Crystal record: Ta2Ti2BiSb (I4mm)

This crystal was modelled from Hf2Ti2BiSb (I4mm) by replacing Hf by Ta.

The geometry is from r2SCAN (VASP, 450 eV cutoff) under symmetry constraints. Single-point runs followed with the hybrid HSE06 (VASP) and RPA@r2SCAN (VASP). Values from PBEsol (GPAW) follow a separate relaxation.

Computing times, on virtual CPUs of a shared Intel Xeon server
Method | k-points | One run
r2SCAN (VASP) | 9×9×9 | not given
r2SCAN (GPAW) | 9×9×9 | 4.4 min on 8 CPUs
PBEsol (GPAW) | 9×9×9 | 1.9 min on 8 CPUs
TPSS (VASP) | 9×9×9 | not given
HSE06 (VASP) | 8×8×8 | not given
RPA@r2SCAN (VASP) | n/a | not given
PBEsol+DMFT (w2dynamics) | 8×8×8 | not given
One run is the wall time to compute the 6-atom cell from scratch, at fixed geometry with those k-points, plus any analysis of its bands, orbitals and charges, which differs between methods. HSE06 (VASP) takes its exact exchange from every second k-point along each axis. The RPA's time for a cell covers about twenty starts of its program, on the primitive cell and several k-meshes, which count as one run. DMFT's k-points and times are for primitive cells, which can have fewer atoms, and one run covers its bands and all the iterations of its loop.

The cell's proportions changed by 27% as it relaxed. The RPA's numerical error is about 5 meV per atom in a crystal with a clear gap and 15 in one without, or at times three times that, so it doesn't resolve smaller differences. HSE06 tends to make a metal's bands too wide and its moments too large, so a GGA is often nearer to measurement. The density of states is a broadened average over interpolated bands, and can be 20% or more from the value at the Fermi level itself.

The crystal is tetragonal (I4mm). Its primitive cell in POSCAR format:
Ta2Ti2BiSb
1.0
0 -4.3491 0
-4.3491 0 0
2.1746 -2.1746 -6.6165
Ti Sb Ta Bi
2 1 2 1
Direct
0.6751 0.8249 0.6498
0.1751 0.3249 0.6498
0.5289 0.4711 0.9422
0.0489 0.9511 0.9021
0.3046 0.6954 0.3908
0.8271 0.1729 0.3459

Property | r2SCAN | HSE06 | PBEsol | RPA@r2SCAN
Formation energy (eV/atom) | −0.014 | n/a | −0.012 | −0.028
Volume per atom (Å³) | 20.86 | n/a | 20.14 | n/a
Density of states at E_F (states/eV per atom) | 0.56 | 0.38 | 0.66 | n/a

It has no band gap in r2SCAN, and the states at the Fermi level are mainly Ta d and Ti d. It has none in HSE06 either. Dynamical mean-field theory (PBEsol+DMFT in w2dynamics; U = 3.7 eV and J = 0.57 eV on Ti d; a static U of 2 eV on Sb p) describes the paramagnet at 600 K. Such results depend on U and J, and some true Mott insulators stay metals. The paramagnet is a Fermi liquid. It has a mass enhancement of 1.1 and no large unscreened d moment.

At 0 K, the machine-learned potential PET-MAD-S 1.6 finds no imaginary vibration in a supercell of 24 atoms.